Crystal record: MgVF6 (Fm-3m)

MgVF6 was derived from MgTiF6 (Fm-3m) by replacing Ti by V.

How was it computed?
The geometry is from r2SCAN (VASP, 520 eV cutoff) under symmetry constraints. Values from PBEsol (VASP) and the machine-learned potential MACE-MPA-0 follow a separate relaxation.

Computing times, on virtual CPUs of a shared Intel Xeon server
Method | k-points | One run
r2SCAN (VASP) | 9×9×9 | not given
r2SCAN (GPAW) | 9×9×9 | 3.2 min on 6 CPUs
PBEsol (VASP) | 9×9×9 | not given
r2SCAN+SOC (VASP) | 9×9×9 | not given
TASK (VASP) | 9×9×9 | not given
MACE-MPA-0 | n/a | under 1 s on 1 CPU
PBEsol+DMFT (w2dynamics) | 12×12×12 | not given
One run is the wall time to compute the 8-atom cell from scratch, at fixed geometry with those k-points, plus any analysis of its bands, orbitals and charges, which differs between methods. DMFT's k-points and times are for primitive cells, which can have fewer atoms, and one run covers its bands and all the iterations of its loop.

r2SCAN often misses the gap of magnetic compounds like this one. The density of states is a broadened average over interpolated bands, and can be 20% or more from the value at the Fermi level itself. Bulk MgVF6 was computed with parallel spins. At its relaxed geometry under PBEsol, the lower of two antiparallel starts ends about 20 meV per magnetic atom higher, and no other order was tried. A review of the runs doubts the band gap, density of states and formation energy from r2SCAN (VASP), as the run may have ended in a false, metastable or unconverged electronic or spin state.

Where are the atoms?
{"space_group": "Fm-3m (No. 225)", "abc_angstrom": [7.615, 7.615, 7.615], "angles": [90, 90, 90], "sites": [["F", "24e", 0, 0, 0.2579], ["Mg", "4a", 0, 0, 0], ["V", "4b", 0, 0, 0.5]]}

What does the calculation predict?
Property | r2SCAN | PBEsol | MACE-MPA-0
Formation energy (eV/atom) | −3.393 | −3.121 | n/a
Spin moment per atom (μB) | 0.12 | 0.12 | n/a
Volume per atom (Å³) | 13.80 | 13.89 | 14.89
Bulk modulus (GPa) | n/a | n/a | 76
Density of states at E_F (states/eV per atom) | 0.90 | 0.89 | n/a

It has no band gap in r2SCAN, and the states at the Fermi level are mainly V d. SCAN in the program GPAW has no result, as it didn't converge within the allowed steps. The hybrid HSE06 in the program VASP has no result, as it failed a test of convergence. Dynamical mean-field theory (PBEsol+DMFT in w2dynamics; U = 5.8 eV and J = 0.64 eV on V d; a static U of 12 eV on F p) describes the paramagnet at 600 K. Such results depend on U and J. The paramagnet is an insulator, but the Monte Carlo doesn't settle the size of its gap. It has unscreened d moments of up to 1.0 μB.

What is known of its stability?
At 0 K, MACE-MPA-0 finds a vibration that is very soft or unstable.